Computed properties of Cr2Ti2C3Si (P3m1)

Cr2Ti2C3Si was modelled from Cr2Nb2C3Si (P3m1; itself made from Nb4AlC3 by substitution) by replacing Nb by Ti.

Method
Structure relaxed by LDA in the program GPAW. Relaxed separately: the machine-learned potential SevenNet-0.

Computing times, on virtual CPUs of a shared server
Method | k-points | One run
LDA (GPAW) | 11×11×2 | 18 min on 8 CPUs
SevenNet-0 | n/a | under 1 s on 1 CPU
One run is the wall time to compute the 16-atom cell from scratch, at fixed geometry with those k-points, plus any analysis of its bands, orbitals and charges, which differs between methods.

The density of states is a broadened average over interpolated bands, and can be 20% or more from the value at the Fermi level itself. The formation energy's elemental references include diamond-cubic C. The spins were started parallel, and another order may lie lower.

Properties
Formation energy (eV/atom): LDA gives −0.448, SevenNet-0 gives −0.475
Spin moment per atom (μB): LDA gives 0.03
Volume per atom (Å³): LDA gives 10.03, SevenNet-0 gives 10.61
Density of states within 0.4 eV of E_F (states/eV per atom): LDA gives 0.67

It has no band gap in LDA, and the states at the Fermi level are mainly Cr d.

Stability
At 0 K, SevenNet-0 finds it unstable against strain.

Structure
The crystal is trigonal, P3m1 (No. 156), with a = 2.931 Å, c = 21.561 Å. Its sites are C 1b (1/3, 2/3, 0.8882), 1c (2/3, 1/3, 0.3921), 1c (2/3, 1/3, 0.0975), 1a (0, 0, 0.5099), 1b (1/3, 2/3, 0.6140), 1a (0, 0, 0.9929); Si 1b (1/3, 2/3, 0.2454), 1c (2/3, 1/3, 0.7607); Cr 1a (0, 0, 0.8458), 1c (2/3, 1/3, 0.9394), 1b (1/3, 2/3, 0.0475), 1c (2/3, 1/3, 0.5606); Ti 1a (0, 0, 0.3383), 1a (0, 0, 0.1507), 1a (0, 0, 0.6658), 1b (1/3, 2/3, 0.4513).